Relaxed structures: TaNb2V3N6

The amount of C in TaNb2V3N6 was varied, by putting it in place of one N atom (next to 3 Nb and 3 Ta) in cells of 36 and 12 atoms. In each cell the atoms and the lattice relaxed.

C substituting for N (next to 3 Nb and 3 Ta) in TaNb2V3N6 (P-6m2), 5.56% C, relaxed in PBE (VASP):
{"group": "P31m", "cell": {"a": 4.975, "c": 16.601}, "sites": [["C", "1a", 0, 0, 0.5881], ["N", "1a", 0, 0, 0.079], ["N", "1a", 0, 0, 0.2362], ["N", "1a", 0, 0, 0.4121], ["N", "1a", 0, 0, 0.7638], ["N", "1a", 0, 0, 0.9211], ["N", "2b", "1/3", "2/3", 0.079], ["N", "2b", "1/3", "2/3", 0.2362], ["N", "2b", "1/3", "2/3", 0.4116], ["N", "2b", "1/3", "2/3", 0.5874], ["N", "2b", "1/3", "2/3", 0.7646], ["N", "2b", "1/3", "2/3", 0.9212], ["Nb", "3c", 0, 0.6662, 0.6756], ["Nb", "3c", 0, 0.6667, 0.324], ["Ta", "3c", 0, 0.6667, 0.5003], ["V", "3c", 0, 0.6666, 0.8424], ["V", "3c", 0, 0.6667, 0.9999], ["V", "3c", 0, 0.6667, 0.1575]]}

C substituting for N (next to 3 Nb and 3 Ta) in TaNb2V3N6 (P-6m2), 16.7% C, relaxed in PBE (VASP):
12
Lattice="2.8832 0 0 -1.4416 2.4969 0 0 0 16.593" pbc="T T T"
V 1.442 0.832 0.001
N 0 1.665 1.303
V 1.442 0.832 2.617
N 0 1.665 3.894
Nb 1.442 0.832 5.395
C 0 1.665 6.84
Ta 1.442 0.832 8.284
N 0 1.665 9.778
Nb 1.442 0.832 11.217
N 0 1.665 12.675
V 1.442 0.832 13.978
N 0 1.665 15.281
